Relaxed structures: SiGe3

One point defect at a time was put into SiGe3: Si vacancy; Cu interstitial. The perfect cell has 32 atoms. Its lattice was held, and the atoms relaxed.

A neutral Si vacancy in SiGe3 (P-4m2), 32-atom cell, spin-polarized, relaxed in r2SCAN (our DFT code):
{"group": "I-42m", "cell": {"a": 11.222, "c": 11.202}, "sites": [["Ge", "8i", 0.1196, 0.1196, 0.8903], ["Ge", "8i", 0.1243, 0.1243, 0.3751], ["Ge", "16j", 0.0009, 0.2468, 0.7548], ["Ge", "16j", 0.1252, 0.3734, 0.6231], ["Si", "2b", 0, 0, 0.5], ["Si", "4c", 0, 0.5, 0], ["Si", "8i", 0.2495, 0.2495, 0.4998]]}

A neutral Cu interstitial in SiGe3 (P-4m2), 32-atom cell, relaxed in r2SCAN (our DFT code):
33
Lattice="7.9351 0 5.6011 0 7.9351 5.6011 0 -7.9351 5.6011" pbc="T T T"
Ge -0.001 -2.012 1.427
Ge 0 1.924 1.386
Ge 2.021 1.924 2.81
Ge 1.983 -4.025 4.275
Ge 1.994 -0.08 4.276
Ge 5.951 -0.063 4.275
Ge 1.994 3.927 4.276
Cu 0.009 1.924 4.356
Si -0.001 -4.028 5.632
Si 3.96 -4.023 5.639
Si 3.974 -0.064 5.64
Si 3.974 3.912 5.64
Si -0.001 7.876 5.632
Ge -0.001 -2.076 7.028
Ge 3.967 -2.044 7.003
Ge -0.001 1.924 7.044
Ge 3.931 1.924 6.978
Ge 3.967 5.891 7.003
Ge 5.945 -2.051 8.436
Ge 1.989 -2.037 8.436
Ge 5.917 1.924 8.414
Ge 1.989 5.885 8.436
Ge 5.945 5.898 8.436
Ge 5.941 -6.011 8.454
Ge 1.994 1.924 8.454
Ge 5.951 -4.025 9.876
Ge 1.983 -0.062 9.876
Ge 5.94 -0.08 9.878
Ge 5.94 3.927 9.878
Si 3.96 -0.065 11.24
Si 7.934 -0.096 11.269
Si 7.934 3.943 11.269
Ge 4.007 1.924 12.577

A neutral Cu interstitial in SiGe3 (P-4m2), 32-atom cell, relaxed in PBEsol (our DFT code):
33
Lattice="7.9333 0 5.5943 0 7.9333 5.5943 0 -7.9333 5.5943" pbc="T T T"
Ge 0 -2.011 1.426
Ge 0 1.923 1.39
Ge 2.027 1.923 2.804
Ge 1.982 -4.024 4.273
Ge 1.99 -0.076 4.273
Ge 5.95 -0.063 4.273
Cu 0.006 1.923 4.332
Ge 1.99 3.922 4.273
Si -0.001 -4.027 5.627
Si 3.959 -4.021 5.632
Si 3.973 -0.065 5.632
Si 3.973 3.911 5.632
Si -0.001 7.874 5.627
Ge 0 -2.076 7.02
Ge 3.966 -2.043 6.994
Ge 0 1.923 7.03
Ge 3.924 1.923 6.966
Ge 3.966 5.89 6.994
Ge 5.941 -6.01 8.446
Ge 1.988 -2.038 8.427
Ge 5.944 -2.05 8.426
Ge 1.992 1.923 8.445
Ge 5.909 1.923 8.401
Ge 1.988 5.884 8.427
Ge 5.944 5.896 8.426
Ge 5.95 -4.024 9.867
Ge 1.982 -0.063 9.867
Ge 5.942 -0.077 9.867
Ge 5.942 3.923 9.867
Si 3.959 -0.066 11.226
Si 7.932 -0.096 11.257
Si 7.932 3.943 11.257
Ge 4.011 1.923 12.558

A neutral Cu interstitial in SiGe3 (P-4m2), 32-atom cell, relaxed in LDA (CP2K):
33
Lattice="7.8329 0 5.5256 0 7.8329 5.5256 0 -7.8329 5.5256" pbc="T T T"
Ge 0 -1.98 1.412
Ge 0 1.899 1.372
Ge 1.999 1.899 2.774
Ge 1.959 -3.974 4.214
Ge 1.971 -0.08 4.216
Ge 5.876 -0.061 4.213
Ge 1.971 3.878 4.216
Si 0.001 -3.981 5.554
Si 3.91 -3.966 5.562
Si 0.001 -0.098 5.596
Si 3.924 -0.07 5.562
Si 0.001 3.896 5.596
Si 3.924 3.868 5.562
Si 0.001 7.779 5.554
Ge 0 -2.055 6.938
Ge 3.917 -2.018 6.917
Ge 3.874 1.899 6.878
Ge 3.917 5.815 6.917
Ge 0 1.899 6.955
Ge 5.866 -5.934 8.342
Ge 1.964 -2.011 8.325
Ge 5.869 -2.024 8.326
Ge 1.966 1.899 8.343
Ge 5.83 1.899 8.295
Ge 1.964 5.808 8.325
Ge 5.869 5.822 8.326
Ge 5.876 -3.974 9.739
Ge 1.959 -0.061 9.739
Ge 5.862 -0.079 9.741
Ge 5.862 3.877 9.741
Cu 7.824 1.899 9.805
Si 3.91 -0.07 11.088
Ge 3.956 1.899 12.406
